Relaxed structures: Sr2IrO4

In Sr2IrO4, every Sr atom was replaced by Ca or Pb. Each began in the structure of Sr2IrO4, and the atoms and the lattice relaxed within its symmetry.

Sr2IrO4 (I4/mmm), unstable to distortion according to a learned potential, relaxed in r2SCAN (VASP):
{"group": "I4/mmm", "cell": {"a": 3.929, "c": 12.678}, "sites": [["Ir", "2a", 0, 0, 0], ["O", "4c", 0, 0.5, 0], ["O", "4e", 0, 0, 0.1629], ["Sr", "4e", 0, 0, 0.3543]]}

Sr2IrO4 (I4/mmm), unstable to distortion according to a learned potential, relaxed in OFR2 (VASP):
{"group": "I4/mmm", "cell": {"a": 3.916, "c": 12.6}, "sites": [["Ir", "2a", 0, 0, 0], ["O", "4c", 0, 0.5, 0], ["O", "4e", 0, 0, 0.1635], ["Sr", "4e", 0, 0, 0.3543]]}

Sr2IrO4 (I4/mmm), unstable to distortion according to a learned potential, relaxed in LDA (SIESTA):
{"group": "I4/mmm", "cell": {"a": 3.86, "c": 12.47}, "sites": [["Ir", "2a", 0, 0, 0], ["O", "4c", 0, 0.5, 0], ["O", "4e", 0, 0, 0.1628], ["Sr", "4e", 0, 0, 0.3537]]}

Ca2IrO4 (I4/mmm), unstable to distortion according to a learned potential, relaxed in r2SCAN (VASP):
{"group": "I4/mmm", "cell": {"a": 3.874, "c": 12.023}, "sites": [["Ca", "4e", 0, 0, 0.3532], ["Ir", "2a", 0, 0, 0], ["O", "4c", 0, 0.5, 0], ["O", "4e", 0, 0, 0.1696]]}

Ca2IrO4 (I4/mmm), unstable to distortion according to a learned potential, relaxed in PBEsol (GPAW):
{"group": "I4/mmm", "cell": {"a": 3.836, "c": 11.933}, "sites": [["Ca", "4e", 0, 0, 0.3525], ["Ir", "2a", 0, 0, 0], ["O", "4c", 0, 0.5, 0], ["O", "4e", 0, 0, 0.1693]]}

Ca2IrO4 (I4/mmm), unstable to distortion according to a learned potential, relaxed in OFR2 (VASP):
{"group": "I4/mmm", "cell": {"a": 3.863, "c": 11.939}, "sites": [["Ca", "4e", 0, 0, 0.3532], ["Ir", "2a", 0, 0, 0], ["O", "4c", 0, 0.5, 0], ["O", "4e", 0, 0, 0.1704]]}

Pb2IrO4 (I4/mmm), unstable to distortion according to a learned potential, relaxed in PBEsol (GPAW):
{"group": "I4/mmm", "cell": {"a": 3.907, "c": 12.789}, "sites": [["Ir", "2a", 0, 0, 0], ["O", "4c", 0, 0.5, 0], ["O", "4e", 0, 0, 0.1582], ["Pb", "4e", 0, 0, 0.3492]]}

Pb2IrO4 (I4/mmm), unstable to distortion according to a learned potential, relaxed in OFR2 (VASP):
{"group": "I4/mmm", "cell": {"a": 3.936, "c": 12.776}, "sites": [["Ir", "2a", 0, 0, 0], ["O", "4c", 0, 0.5, 0], ["O", "4e", 0, 0, 0.1599], ["Pb", "4e", 0, 0, 0.3498]]}

Pb2IrO4 (I4/mmm), unstable to distortion according to a learned potential, relaxed in LDA (SIESTA):
{"group": "I4/mmm", "cell": {"a": 3.882, "c": 12.79}, "sites": [["Ir", "2a", 0, 0, 0], ["O", "4c", 0, 0.5, 0], ["O", "4e", 0, 0, 0.1572], ["Pb", "4e", 0, 0, 0.3501]]}

Ca2IrO4 (I4/mmm), held on the lattice of Sr2IrO4, relaxed in r2SCAN (VASP):
{"group": "I4/mmm", "cell": {"a": 3.929, "c": 12.678}, "sites": [["Ca", "4e", 0, 0, 0.352], ["Ir", "2a", 0, 0, 0], ["O", "4c", 0, 0.5, 0], ["O", "4e", 0, 0, 0.1656]]}

Ca2IrO4 (I4/mmm), held on the lattice of Sr2IrO4, relaxed in PBEsol (GPAW):
{"group": "I4/mmm", "cell": {"a": 3.89, "c": 12.576}, "sites": [["Ca", "4e", 0, 0, 0.3513], ["Ir", "2a", 0, 0, 0], ["O", "4c", 0, 0.5, 0], ["O", "4e", 0, 0, 0.1653]]}

Ca2IrO4 (I4/mmm), held on the lattice of Sr2IrO4, relaxed in OFR2 (VASP):
{"group": "I4/mmm", "cell": {"a": 3.916, "c": 12.601}, "sites": [["Ca", "4e", 0, 0, 0.3516], ["Ir", "2a", 0, 0, 0], ["O", "4c", 0, 0.5, 0], ["O", "4e", 0, 0, 0.1662]]}

Ca2IrO4 (I4/mmm), held on the lattice of Sr2IrO4, relaxed in LDA (SIESTA):
{"group": "I4/mmm", "cell": {"a": 3.86, "c": 12.47}, "sites": [["Ca", "4e", 0, 0, 0.3511], ["Ir", "2a", 0, 0, 0], ["O", "4c", 0, 0.5, 0], ["O", "4e", 0, 0, 0.1656]]}
